Crystal record: Pt3Ag2Cu2 (C2/m)

This crystal was derived from Co3Ag2Cu2 (C2/m; itself made from Ag by substitution) by replacing Co by Pt.

The DFT code relaxed the cell in PBEsol, with the DFT code's soft PAW datasets, plane waves to 420 eV, Gaussian smearing of 0.1 eV. A copy was also relaxed with the hybrid HSE06, the machine-learned potential MACE-MPA-0 and the hybrid HSE12s.

Computing times, on virtual CPUs of a shared AMD EPYC server
Method | k-points | One run
PBEsol | 14×14×5 | 2.1 min on 1 CPU
HSE12s | 11×11×4 | 62 s on 8 CPUs
HSE06 | 11×11×4 | 74 s on 8 CPUs
MACE-MPA-0 | n/a | under 1 s on 1 CPU
One run is the wall time to compute the 7-atom cell from scratch, at fixed geometry with those k-points, plus any analysis of its bands, orbitals and charges, which differs between methods.

HSE06 tends to make a metal's bands too wide and its moments too large, so a GGA is often nearer to measurement. HSE12s tends to make a metal's bands too wide and its moments too large, so a GGA is often nearer to measurement. HSE12s is a refit of the screened hybrid HSE06, with more exact exchange of half the range. The density of states is a broadened average over interpolated bands, and can be 20% or more from the value at the Fermi level itself.

The crystal is monoclinic (C2/m). Its primitive cell in POSCAR format:
Pt3Ag2Cu2
1.0
4.5163 -1.378 0.0543
4.5163 1.378 0.0543
-0.7202 0 8.134
Pt Cu Ag
3 2 2
Direct
0.784 0.784 0.6456
0.5 0.5 0.5
0.216 0.216 0.3544
0.9278 0.9278 0.2239
0.0722 0.0722 0.7761
0.6381 0.6381 0.0686
0.3619 0.3619 0.9314

At 0 K, MACE-MPA-0 finds no imaginary vibration in a supercell of 56 atoms.

Method | Formation energy (eV/atom) | Volume per atom (Å³) | Bulk modulus (GPa) | Density of states at E_F (states/eV per atom)
PBEsol | −0.024 | 14.48 | n/a | 0.60
HSE06 | −0.069 | 14.97 | n/a | 0.42
MACE-MPA-0 | −0.028 | 15.33 | 144 | n/a
HSE12s | n/a | 15.00 | n/a | 0.41

It has no band gap in PBEsol, and the states at the Fermi level are mainly Pt d. It has none in HSE12s or HSE06 either. r2SCAN in a DFT program has no result, as it relaxes the parent to another structure.